Tetragonal Sr4In5La from first principles

Sr4In5La was built from Sr4Mg5La (P4/mmm) by replacing Mg by In.

How was it computed?
The geometry is from r2SCAN (our DFT code, 500 eV cutoff) under symmetry constraints. Values from the hybrid HSE06 (our DFT code), PBEsol (our DFT code) and the machine-learned potential MACE-MPA-0 follow a separate relaxation.

Computing times, on virtual CPUs of a shared Intel Xeon server
Method | k-points | One run
r2SCAN (our DFT code) | 8×8×2 | 1.7 min on 1 CPU
r2SCAN (VASP) | 8×8×2 | not given
PBEsol (our DFT code) | 8×8×2 | 77 s on 1 CPU
r2SCAN+rVV10 (our DFT code) | 8×8×2 | 77 s on 1 CPU
HSE06 (our DFT code) | 8×8×2 | 78 s on 8 CPUs
MACE-MPA-0 | n/a | under 1 s on 1 CPU
One run is the wall time to compute the 10-atom cell from scratch, at fixed geometry with those k-points, plus any analysis of its bands, orbitals and charges, which differs between methods.

HSE06 tends to make a metal's bands too wide and its moments too large, so a GGA is often nearer to measurement. The density of states is a broadened average over interpolated bands, and can be 20% or more from the value at the Fermi level itself.

Where are the atoms?
The crystal is tetragonal (P4/mmm). Its primitive cell in extended XYZ format, in Å:
10
Lattice="4.0507 0 0 0 4.0507 0 0 0 20.0462" pbc="T T T"
In 2.025 2.025 10.023
In 2.025 2.025 1.902
In 2.025 2.025 18.144
In 2.025 2.025 6.001
In 2.025 2.025 14.045
Sr 0 0 3.987
Sr 0 0 16.059
Sr 0 0 8.002
Sr 0 0 12.044
La 0 0 0

What does the calculation predict?
Formation energy (eV/atom): r2SCAN gives −0.559, HSE06 gives −0.487, PBEsol gives −0.468, MACE-MPA-0 gives −0.451
Volume per atom (Å³): r2SCAN gives 32.89, HSE06 gives 33.15, PBEsol gives 31.49, MACE-MPA-0 gives 33.44
Bulk modulus (GPa): PBEsol gives 35, MACE-MPA-0 gives 28
Density of states at E_F (states/eV per atom): r2SCAN gives 0.53, HSE06 gives 0.46, PBEsol gives 0.60
Highest phonon at Γ (cm⁻¹): PBEsol gives 119, MACE-MPA-0 gives 110

It has no band gap in r2SCAN. It has none in HSE06 either.

What is known of its stability?
At 0 K, PBEsol finds no imaginary vibration at the zone centre, though MACE-MPA-0 finds it unstable, with imaginary vibration in a supercell of 40 atoms (down to 27i cm⁻¹).